Relaxed structures: GeSiO4

In GeSiO4, every Ge atom was replaced by C, Ti, Zr or Sn. Each began in the structure of GeSiO4, and the atoms and the lattice relaxed within its symmetry.

GeSiO4 (P-3m1), unstable to distortion according to a learned potential, relaxed in PBEsol:
{"group": "P-3m1", "cell": {"a": 5.412, "c": 8.943}, "sites": [["Ge", "2d", "1/3", "2/3", 0.0734], ["O", "2d", "1/3", "2/3", 0.2652], ["O", "3e", 0, 0.5, 0], ["O", "3f", 0, 0.5, 0.5], ["Si", "2d", "1/3", "2/3", 0.4453]]}

CSiO4 (P-3m1), unstable to distortion according to a learned potential, relaxed in PBEsol:
{"group": "P-3m1", "cell": {"a": 4.858, "c": 8.051}, "sites": [["C", "2d", "1/3", "2/3", 0.0539], ["O", "2d", "1/3", "2/3", 0.2186], ["O", "3e", 0, 0.5, 0], ["O", "3f", 0, 0.5, 0.5], ["Si", "2d", "1/3", "2/3", 0.417]]}

TiSiO4 (P-3m1), unstable to distortion according to a learned potential, relaxed in PBEsol:
{"group": "P-3m1", "cell": {"a": 5.433, "c": 9.484}, "sites": [["O", "2d", "1/3", "2/3", 0.2774], ["O", "3e", 0, 0.5, 0], ["O", "3f", 0, 0.5, 0.5], ["Si", "2d", "1/3", "2/3", 0.4485], ["Ti", "2d", "1/3", "2/3", 0.0858]]}

ZrSiO4 (P-3m1), unstable to distortion according to a learned potential, relaxed in PBEsol:
{"group": "P-3m1", "cell": {"a": 5.515, "c": 10.242}, "sites": [["O", "2d", "1/3", "2/3", 0.295], ["O", "3e", 0, 0.5, 0], ["O", "3f", 0, 0.5, 0.5], ["Si", "2d", "1/3", "2/3", 0.453], ["Zr", "2d", "1/3", "2/3", 0.1006]]}

SnSiO4 (P-3m1), unstable to distortion according to a learned potential, relaxed in PBEsol:
{"group": "P-3m1", "cell": {"a": 5.546, "c": 9.875}, "sites": [["O", "2d", "1/3", "2/3", 0.2901], ["O", "3e", 0, 0.5, 0], ["O", "3f", 0, 0.5, 0.5], ["Si", "2d", "1/3", "2/3", 0.4533], ["Sn", "2d", "1/3", "2/3", 0.0972]]}

SnSiO4 (P-3m1), held on the lattice of GeSiO4, relaxed in PBEsol:
{"group": "P-3m1", "cell": {"a": 5.412, "c": 8.943}, "sites": [["O", "2d", "1/3", "2/3", 0.2957], ["O", "3e", 0, 0.5, 0], ["O", "3f", 0, 0.5, 0.5], ["Si", "2d", "1/3", "2/3", 0.4664], ["Sn", "2d", "1/3", "2/3", 0.0974]]}
